Relaxed structures: MgRhCuSn

Films of MgRhCuSn with (110) faces were cut to different thicknesses. Each has the bulk's composition, and bare surfaces. The in-plane lattice was held at the bulk's, and all atoms relaxed.

MgRhCuSn (F-43m), relaxed in PBEsol:
{"group": "F-43m", "cell": {"a": 6.284}, "sites": [["Cu", "4d", 0.25, 0.25, 0.75], ["Mg", "4a", 0, 0, 0], ["Rh", "4c", 0.25, 0.25, 0.25], ["Sn", "4b", 0, 0, 0.5]]}

The (110) surface of MgRhCuSn (F-43m), 4.4 Å film, relaxed in r2SCAN:
8
Lattice="6.3078 0 0 0 4.4603 0 0 0 15.2223" pbc="T T F"
Mg 3.255 2.23 6.22
Sn 6.254 2.23 6.341
Cu 1.385 0 6.744
Rh 4.876 0 6.895
Rh 1.722 2.23 8.327
Cu 4.539 2.23 8.478
Sn 3.1 0 8.882
Mg 0.101 0 9.003

The (110) surface of MgRhCuSn (F-43m), 4.4 Å film, relaxed in PBEsol:
8
Lattice="6.2843 0 0 0 4.4437 0 0 0 15.2223" pbc="T T F"
Mg 3.235 2.222 6.203
Sn 6.234 2.222 6.351
Cu 1.376 0 6.757
Rh 4.866 0 6.892
Rh 1.724 2.222 8.33
Cu 4.518 2.222 8.465
Sn 3.092 0 8.871
Mg 0.093 0 9.019

The (110) surface of MgRhCuSn (F-43m), 6.7 Å film, relaxed in r2SCAN:
12
Lattice="6.3078 0 0 0 4.4603 0 0 0 17.4446" pbc="T T F"
Sn 6.296 2.23 6.347
Mg 3.182 2.23 6.386
Cu 1.489 0 6.628
Rh 4.794 0 6.681
Sn 3.135 0 8.722
Mg 6.307 0 8.722
Rh 1.528 2.23 8.722
Cu 4.816 2.23 8.722
Cu 1.489 0 10.817
Rh 4.794 0 10.764
Mg 3.182 2.23 11.059
Sn 6.296 2.23 11.098

The (110) surface of MgRhCuSn (F-43m), 6.7 Å film, relaxed in PBEsol:
12
Lattice="6.2843 0 0 0 4.4437 0 0 0 17.4446" pbc="T T F"
Mg 3.167 2.222 6.364
Sn 6.275 2.222 6.368
Cu 1.491 0 6.632
Rh 4.773 0 6.686
Mg 0.002 0 8.722
Sn 3.122 0 8.722
Rh 1.533 2.222 8.722
Cu 4.778 2.222 8.722
Cu 1.491 0 10.813
Rh 4.773 0 10.758
Mg 3.167 2.222 11.08
Sn 6.275 2.222 11.077

The (110) surface of MgRhCuSn (F-43m), 8.9 Å film, relaxed in r2SCAN:
16
Lattice="6.3078 0 0 0 4.4603 0 0 0 19.6669" pbc="T T F"
Sn 6.263 2.23 6.206
Mg 3.227 2.23 6.378
Cu 1.343 0 6.742
Rh 4.901 0 6.741
Rh 1.502 2.23 8.495
Cu 4.853 2.23 8.537
Sn 3.164 0 8.719
Mg 6.287 0 8.956
Mg 3.133 2.23 10.711
Sn 0.01 2.23 10.948
Cu 1.699 0 11.13
Rh 4.656 0 11.172
Rh 1.747 2.23 12.926
Cu 4.497 2.23 12.925
Mg 0.073 0 13.289
Sn 3.109 0 13.461

The (110) surface of MgRhCuSn (F-43m), 8.9 Å film, relaxed in PBEsol:
16
Lattice="6.2843 0 0 0 4.4437 0 0 0 19.6669" pbc="T T F"
Sn 6.242 2.222 6.218
Mg 3.206 2.222 6.358
Rh 4.879 0 6.748
Cu 1.345 0 6.751
Rh 1.507 2.222 8.489
Cu 4.822 2.222 8.524
Sn 3.154 0 8.734
Mg 6.267 0 8.958
Mg 3.124 2.222 10.709
Sn 0.012 2.222 10.933
Cu 1.68 0 11.143
Rh 4.649 0 11.178
Rh 1.737 2.222 12.919
Cu 4.487 2.222 12.916
Mg 0.064 0 13.309
Sn 3.1 0 13.449

The (110) surface of MgRhCuSn (F-43m), 11.1 Å film, relaxed in r2SCAN:
20
Lattice="6.3078 0 0 0 4.4603 0 0 0 21.8892" pbc="T T F"
Sn 6.294 2.23 6.309
Mg 3.204 2.23 6.375
Cu 1.405 0 6.68
Rh 4.868 0 6.707
Cu 4.782 2.23 8.639
Sn 3.142 0 8.676
Rh 1.538 2.23 8.652
Mg 6.3 0 8.842
Cu 1.665 0 10.945
Rh 4.652 0 10.945
Sn 0.009 2.23 10.945
Mg 3.146 2.23 10.945
Mg 6.3 0 13.048
Sn 3.142 0 13.214
Rh 1.538 2.23 13.238
Cu 4.782 2.23 13.25
Cu 1.405 0 15.209
Rh 4.868 0 15.182
Mg 3.204 2.23 15.514
Sn 6.294 2.23 15.58

The (110) surface of MgRhCuSn (F-43m), 11.1 Å film, relaxed in PBEsol:
20
Lattice="6.2843 0 0 0 4.4437 0 0 0 21.8892" pbc="T T F"
Sn 6.273 2.222 6.331
Mg 3.187 2.222 6.365
Cu 1.405 0 6.695
Rh 4.849 0 6.719
Cu 4.756 2.222 8.639
Sn 3.131 0 8.685
Rh 1.539 2.222 8.658
Mg 6.278 0 8.851
Cu 1.66 0 10.945
Rh 4.633 0 10.945
Sn 0.008 2.222 10.945
Mg 3.135 2.222 10.945
Mg 6.278 0 13.039
Sn 3.131 0 13.204
Rh 1.539 2.222 13.231
Cu 4.756 2.222 13.25
Cu 1.405 0 15.194
Rh 4.849 0 15.17
Mg 3.187 2.222 15.524
Sn 6.273 2.222 15.558
